Relaxed structures: NaAgAl2S2Te2

In NaAgAl2S2Te2, every Al atom was replaced by Ga or In. Each began in the structure of NaAgAl2S2Te2, and the atoms and the lattice relaxed within its symmetry.

NaAgAl2S2Te2 (C2), relaxed in r2SCAN+D3(BJ)-ATM (our DFT code):
{"group": "C2", "cell": {"a": 8.625, "b": 10.459, "c": 6.041, "beta": 130.89}, "sites": [["Ag", "2a", 0, 0.6484, 0], ["Al", "2a", 0, 0.1451, 0], ["Al", "2b", 0, 0.3704, 0.5], ["Na", "2b", 0, 0.7988, 0.5], ["S", "4c", 0.1847, 0.2588, 0.9233], ["Te", "4c", 0.2423, 0.0099, 0.4795]]}

NaAgAl2S2Te2 (C2), relaxed in rMS-RPBEl (VASP):
{"group": "C2", "cell": {"a": 9.013, "b": 10.719, "c": 6.161, "beta": 131.94}, "sites": [["Ag", "2a", 0, 0.6279, 0], ["Al", "2a", 0, 0.1515, 0], ["Al", "2b", 0, 0.3703, 0.5], ["Na", "2b", 0, 0.8148, 0.5], ["S", "4c", 0.1775, 0.2564, 0.9178], ["Te", "4c", 0.2482, 0.0113, 0.4726]]}

NaAgAl2S2Te2 (C2), relaxed in HSE06 (our DFT code):
{"group": "C2", "cell": {"a": 8.752, "b": 10.647, "c": 6.081, "beta": 131.45}, "sites": [["Ag", "2a", 0, 0.643, 0], ["Al", "2a", 0, 0.1459, 0], ["Al", "2b", 0, 0.3688, 0.5], ["Na", "2b", 0, 0.8112, 0.5], ["S", "4c", 0.1816, 0.256, 0.9209], ["Te", "4c", 0.2457, 0.0095, 0.4752]]}

NaAgGa2S2Te2 (C2), relaxed in PBEsol (our DFT code) (doubtful: two programs disagree under PBEsol):
{"group": "C2", "cell": {"a": 8.412, "b": 10.677, "c": 5.953, "beta": 130.2}, "sites": [["Ag", "2a", 0, 0.6526, 0], ["Ga", "2a", 0, 0.1394, 0], ["Ga", "2b", 0, 0.3751, 0.5], ["Na", "2b", 0, 0.7942, 0.5], ["S", "4c", 0.192, 0.2585, 0.9253], ["Te", "4c", 0.2409, 0.0109, 0.4909]]}

NaAgGa2S2Te2 (C2), relaxed in r2SCAN+D3(BJ)-ATM (our DFT code):
{"group": "C2", "cell": {"a": 8.555, "b": 10.527, "c": 6.025, "beta": 130.59}, "sites": [["Ag", "2a", 0, 0.6517, 0], ["Ga", "2a", 0, 0.141, 0], ["Ga", "2b", 0, 0.3743, 0.5], ["Na", "2b", 0, 0.7945, 0.5], ["S", "4c", 0.1887, 0.2596, 0.926], ["Te", "4c", 0.2406, 0.0097, 0.4844]]}

NaAgGa2S2Te2 (C2), relaxed in HSE06 (our DFT code):
{"group": "C2", "cell": {"a": 8.678, "b": 10.769, "c": 6.063, "beta": 131.19}, "sites": [["Ag", "2a", 0, 0.6472, 0], ["Ga", "2a", 0, 0.1415, 0], ["Ga", "2b", 0, 0.3721, 0.5], ["Na", "2b", 0, 0.8086, 0.5], ["S", "4c", 0.1865, 0.256, 0.9239], ["Te", "4c", 0.2446, 0.0093, 0.4811]]}

NaAgIn2S2Te2 (C2), relaxed in PBEsol (our DFT code):
{"group": "C2", "cell": {"a": 8.624, "b": 11.646, "c": 6.075, "beta": 130.52}, "sites": [["Ag", "2a", 0, 0.6536, 0], ["In", "2a", 0, 0.131, 0], ["In", "2b", 0, 0.3744, 0.5], ["Na", "2b", 0, 0.8139, 0.5], ["S", "4c", 0.2126, 0.2527, 0.944], ["Te", "4c", 0.2474, 0.0108, 0.521]]}

NaAgIn2S2Te2 (C2), relaxed in r2SCAN+D3(BJ)-ATM (our DFT code):
{"group": "C2", "cell": {"a": 8.762, "b": 11.505, "c": 6.159, "beta": 130.92}, "sites": [["Ag", "2a", 0, 0.6538, 0], ["In", "2a", 0, 0.132, 0], ["In", "2b", 0, 0.3737, 0.5], ["Na", "2b", 0, 0.814, 0.5], ["S", "4c", 0.2102, 0.254, 0.9458], ["Te", "4c", 0.2463, 0.0092, 0.5145]]}

NaAgIn2S2Te2 (C2), relaxed in rMS-RPBEl (VASP):
{"group": "C2", "cell": {"a": 8.964, "b": 11.903, "c": 6.272, "beta": 131.85}, "sites": [["Ag", "2a", 0, 0.6423, 0], ["In", "2a", 0, 0.1357, 0], ["In", "2b", 0, 0.3715, 0.5], ["Na", "2b", 0, 0.8278, 0.5], ["S", "4c", 0.2091, 0.2503, 0.9419], ["Te", "4c", 0.2466, 0.5111, 0.4897]]}

NaAgIn2S2Te2 (C2), relaxed in HSE06 (our DFT code):
{"group": "C2", "cell": {"a": 8.847, "b": 11.762, "c": 6.197, "beta": 131.58}, "sites": [["Ag", "2a", 0, 0.6494, 0], ["In", "2a", 0, 0.1339, 0], ["In", "2b", 0, 0.3717, 0.5], ["Na", "2b", 0, 0.824, 0.5], ["S", "4c", 0.2083, 0.2518, 0.9442], ["Te", "4c", 0.2491, 0.0087, 0.5088]]}

NaAgGa2S2Te2 (C2), held on the lattice of NaAgAl2S2Te2, relaxed in r2SCAN (our DFT code) (doubtful: two programs disagree under PBEsol):
{"group": "C2", "cell": {"a": 8.699, "b": 10.574, "c": 6.068, "beta": 131.13}, "sites": [["Ag", "2a", 0, 0.6508, 0], ["Ga", "2a", 0, 0.1418, 0], ["Ga", "2b", 0, 0.3734, 0.5], ["Na", "2b", 0, 0.8007, 0.5], ["S", "4c", 0.1871, 0.2572, 0.9246], ["Te", "4c", 0.2438, 0.0094, 0.4835]]}

NaAgGa2S2Te2 (C2), held on the lattice of NaAgAl2S2Te2, relaxed in PBEsol (our DFT code) (doubtful: two programs disagree under PBEsol):
{"group": "C2", "cell": {"a": 8.486, "b": 10.576, "c": 5.985, "beta": 130.54}, "sites": [["Ag", "2a", 0, 0.6531, 0], ["Ga", "2a", 0, 0.1401, 0], ["Ga", "2b", 0, 0.3752, 0.5], ["Na", "2b", 0, 0.7942, 0.5], ["S", "4c", 0.1918, 0.2581, 0.9255], ["Te", "4c", 0.2418, 0.0106, 0.4907]]}

NaAgGa2S2Te2 (C2), held on the lattice of NaAgAl2S2Te2, relaxed in r2SCAN+D3(BJ)-ATM (our DFT code):
{"group": "C2", "cell": {"a": 8.625, "b": 10.459, "c": 6.041, "beta": 130.89}, "sites": [["Ag", "2a", 0, 0.6523, 0], ["Ga", "2a", 0, 0.1415, 0], ["Ga", "2b", 0, 0.3744, 0.5], ["Na", "2b", 0, 0.7953, 0.5], ["S", "4c", 0.1884, 0.259, 0.9262], ["Te", "4c", 0.2416, 0.0093, 0.4846]]}

NaAgGa2S2Te2 (C2), held on the lattice of NaAgAl2S2Te2, relaxed in HSE06 (our DFT code):
{"group": "C2", "cell": {"a": 8.75, "b": 10.652, "c": 6.08, "beta": 131.46}, "sites": [["Ag", "2a", 0, 0.6478, 0], ["Ga", "2a", 0, 0.1422, 0], ["Ga", "2b", 0, 0.3724, 0.5], ["Na", "2b", 0, 0.8081, 0.5], ["S", "4c", 0.1862, 0.2558, 0.9244], ["Te", "4c", 0.2453, 0.0089, 0.4813]]}
